Relaxed structures: Sr2MgPd4Si3

One point defect at a time was put into Sr2MgPd4Si3: Mg-on-Si antisite (5-fold site); Si-on-Pd antisite (site 1 of 3); Si interstitial. The perfect cell has 40 atoms. Its lattice was held, and the atoms relaxed.

Sr2MgPd4Si3 (P-4m2), relaxed in r2SCAN:
{"group": "P-4m2", "cell": {"a": 4.322, "c": 10.25}, "sites": [["Mg", "1a", 0, 0, 0], ["Pd", "1c", 0.5, 0.5, 0.5], ["Pd", "1d", 0, 0, 0.5], ["Pd", "2g", 0, 0.5, 0.8599], ["Si", "1b", 0.5, 0.5, 0], ["Si", "2g", 0, 0.5, 0.6188], ["Sr", "2g", 0, 0.5, 0.2553]]}

Sr2MgPd4Si3 (P-4m2), relaxed in PBEsol:
{"group": "P-4m2", "cell": {"a": 4.277, "c": 10.231}, "sites": [["Mg", "1a", 0, 0, 0], ["Pd", "1c", 0.5, 0.5, 0.5], ["Pd", "1d", 0, 0, 0.5], ["Pd", "2g", 0, 0.5, 0.8592], ["Si", "1b", 0.5, 0.5, 0], ["Si", "2g", 0, 0.5, 0.6199], ["Sr", "2g", 0, 0.5, 0.255]]}

A neutral Mg-on-Si antisite (5-fold site) in Sr2MgPd4Si3 (P-4m2), 40-atom cell, relaxed in r2SCAN:
40
Lattice="0 8.6445 0 -8.6445 0 0 4.3222 4.3222 10.2498" pbc="T T T"
Mg -4.322 0.024 0.021
Mg 0 0.047 0.003
Si -6.502 2.161 0.017
Si -2.143 2.161 0.017
Mg -4.322 4.298 0.021
Mg 0 4.275 0.003
Si -6.493 6.483 0.001
Si -2.151 6.483 0.001
Pd -6.484 4.336 1.442
Pd -2.161 4.336 1.442
Pd -6.484 8.63 1.442
Pd -2.161 8.63 1.442
Sr 0 6.483 2.536
Sr -4.322 2.161 2.556
Sr 0 2.161 2.622
Sr -4.322 6.483 2.644
Si -6.508 4.291 3.932
Si -2.137 4.291 3.932
Si -6.508 8.676 3.932
Si -2.137 8.676 3.932
Pd -6.179 2.161 5.012
Pd -2.466 2.161 5.012
Pd 0 4.633 4.997
Pd 0 8.334 4.997
Pd -6.417 6.483 5.139
Pd -2.227 6.483 5.139
Pd -4.322 4.383 5.166
Pd -4.322 8.584 5.166
Mg 0 10.806 6.055
Si -4.322 6.483 6.381
Si 0 6.483 6.456
Si -4.322 10.806 6.475
Sr -2.143 4.325 7.639
Sr 2.143 4.325 7.639
Sr -2.143 8.642 7.639
Sr 2.143 8.642 7.639
Pd -4.322 6.483 8.791
Pd 0 6.483 8.866
Pd -4.322 10.806 8.89
Pd 0 10.806 8.966

A neutral Mg-on-Si antisite (5-fold site) in Sr2MgPd4Si3 (P-4m2), 40-atom cell, relaxed in PBEsol:
40
Lattice="0 8.5544 0 -8.5544 0 0 4.2772 4.2772 10.2308" pbc="T T T"
Mg -4.277 0.037 0.021
Mg 0 0.032 0.009
Si -6.429 2.139 0.016
Si -2.126 2.139 0.016
Mg -4.277 4.24 0.021
Mg 0 4.245 0.009
Si -6.433 6.416 0.007
Si -2.121 6.416 0.007
Pd -6.416 4.288 1.443
Pd -2.139 4.288 1.443
Pd -6.416 8.543 1.443
Pd -2.139 8.543 1.443
Sr 0 6.416 2.546
Sr -4.277 2.139 2.563
Sr 0 2.139 2.623
Sr -4.277 6.416 2.623
Si -6.424 4.261 3.9
Si -2.13 4.261 3.9
Si -6.424 8.57 3.9
Si -2.13 8.57 3.9
Pd -6.159 2.139 5.006
Pd -2.395 2.139 5.006
Pd 0 4.535 4.989
Pd 0 8.297 4.989
Pd -4.277 4.329 5.147
Pd -6.361 6.416 5.129
Pd -2.194 6.416 5.129
Pd -4.277 8.502 5.147
Mg 0 10.693 6.138
Si -4.277 6.416 6.384
Si 0 6.416 6.417
Si -4.277 10.693 6.44
Sr -2.13 4.288 7.633
Sr 2.13 4.288 7.633
Sr -2.13 8.543 7.633
Sr 2.13 8.543 7.633
Pd -4.277 6.416 8.789
Pd 0 6.416 8.818
Pd -4.277 10.693 8.847
Pd 0 10.693 8.956

A neutral Si-on-Pd antisite (site 1 of 3) in Sr2MgPd4Si3 (P-4m2), 40-atom cell, relaxed in r2SCAN:
{"group": "I-4m2", "cell": {"a": 8.644, "c": 20.5}, "sites": [["Mg", "8g", 0.2493, 0.2493, 0.5], ["Pd", "2d", 0, 0.5, 0.75], ["Pd", "4e", 0, 0, 0.2511], ["Pd", "8h", 0.2439, 0.2561, 0.75], ["Pd", "8i", 0, 0.2489, 0.5702], ["Pd", "8i", 0, 0.2505, 0.0694], ["Si", "2a", 0, 0, 0], ["Si", "2b", 0, 0, 0.5], ["Si", "2c", 0, 0.5, 0.25], ["Si", "4f", 0, 0.5, 0.5004], ["Si", "8i", 0, 0.2505, 0.6893], ["Si", "8i", 0, 0.2514, 0.1894], ["Sr", "8i", 0, 0.2487, 0.873], ["Sr", "8i", 0, 0.2532, 0.3716]]}

A neutral Si-on-Pd antisite (site 1 of 3) in Sr2MgPd4Si3 (P-4m2), 40-atom cell, relaxed in PBEsol:
{"group": "I-4m2", "cell": {"a": 8.554, "c": 20.462}, "sites": [["Mg", "8g", 0.2493, 0.2493, 0.5], ["Pd", "2d", 0, 0.5, 0.75], ["Pd", "4e", 0, 0, 0.2511], ["Pd", "8h", 0.2452, 0.2548, 0.75], ["Pd", "8i", 0, 0.2486, 0.5704], ["Pd", "8i", 0, 0.2504, 0.0695], ["Si", "2a", 0, 0, 0], ["Si", "2b", 0, 0, 0.5], ["Si", "2c", 0, 0.5, 0.25], ["Si", "4f", 0, 0.5, 0.5005], ["Si", "8i", 0, 0.2495, 0.1886], ["Si", "8i", 0, 0.2501, 0.6889], ["Sr", "8i", 0, 0.249, 0.8732], ["Sr", "8i", 0, 0.2539, 0.3717]]}

A neutral Si interstitial in Sr2MgPd4Si3 (P-4m2), 40-atom cell, relaxed in r2SCAN:
41
Lattice="0 8.6445 0 -8.6445 0 0 4.3222 4.3222 10.2498" pbc="T T T"
Mg -8.595 0.036 0.048
Mg -4.371 0.036 0.048
Pd -6.483 4.414 1.271
Pd -2.161 8.55 1.419
Pd -2.161 4.343 1.457
Si -6.483 8.195 1.62
Pd -6.483 1.84 2.013
Sr -4.253 6.396 2.629
Sr -0.07 6.396 2.629
Sr -3.932 2.142 2.714
Sr -0.39 2.142 2.714
Si -6.483 4.131 3.707
Si -6.483 8.526 3.949
Si -2.161 4.355 4.013
Si -2.161 8.559 3.953
Pd -6.483 10.699 4.996
Pd -4.392 4.248 5.106
Pd 0.069 4.248 5.106
Pd -6.483 6.303 5.075
Pd -4.322 8.591 5.142
Pd 0 8.591 5.142
Pd -2.161 6.48 5.178
Pd -2.161 10.814 5.233
Si -4.343 6.419 6.301
Si 0.021 6.419 6.301
Si -4.378 10.766 6.348
Si 0.056 10.766 6.348
Sr -2.161 4.281 7.589
Sr 2.161 4.265 7.641
Sr 2.161 8.604 7.575
Sr -2.161 8.686 7.595
Pd -4.339 6.449 8.74
Pd 0.017 6.449 8.74
Pd -4.345 10.813 8.82
Pd 0.023 10.813 8.82
Si -2.161 6.651 9.952
Si 2.161 6.434 10.185
Mg 0.064 8.596 10.204
Mg 4.259 8.596 10.204
Si -2.161 10.795 10.186
Si 2.161 10.785 10.224

A neutral Si interstitial in Sr2MgPd4Si3 (P-4m2), 40-atom cell, relaxed in PBEsol:
41
Lattice="0 8.5544 0 -8.5544 0 0 4.2772 4.2772 10.2308" pbc="T T T"
Mg -8.494 0.039 0.051
Mg -4.337 0.039 0.051
Pd -6.416 4.361 1.282
Pd -2.139 8.464 1.417
Pd -2.139 4.307 1.458
Si -6.416 8.085 1.611
Pd -6.416 1.811 2.042
Sr -4.207 6.329 2.621
Sr -0.07 6.329 2.621
Sr -3.881 2.129 2.701
Sr -0.396 2.129 2.701
Si -6.416 4.097 3.697
Si -6.416 8.439 3.94
Si -2.139 8.468 3.921
Si -2.139 4.312 3.988
Pd -6.416 10.598 4.996
Pd -4.34 4.207 5.096
Pd 0.063 4.207 5.096
Pd -6.416 6.244 5.063
Pd -4.271 8.509 5.129
Pd -0.006 8.509 5.129
Pd -2.139 6.411 5.169
Pd -2.139 10.69 5.216
Si -4.3 6.356 6.302
Si 0.023 6.356 6.302
Si -4.333 10.655 6.349
Si 0.055 10.655 6.349
Sr -2.139 4.234 7.575
Sr 2.139 4.225 7.628
Sr 2.139 8.516 7.563
Sr -2.139 8.584 7.587
Pd -4.298 6.38 8.72
Pd 0.021 6.38 8.72
Pd -4.302 10.702 8.797
Pd 0.024 10.702 8.797
Si -2.139 6.559 9.949
Si -2.139 10.66 10.142
Si 2.139 6.369 10.166
Mg 0.06 8.507 10.184
Mg 4.217 8.507 10.184
Si 2.139 10.679 10.201
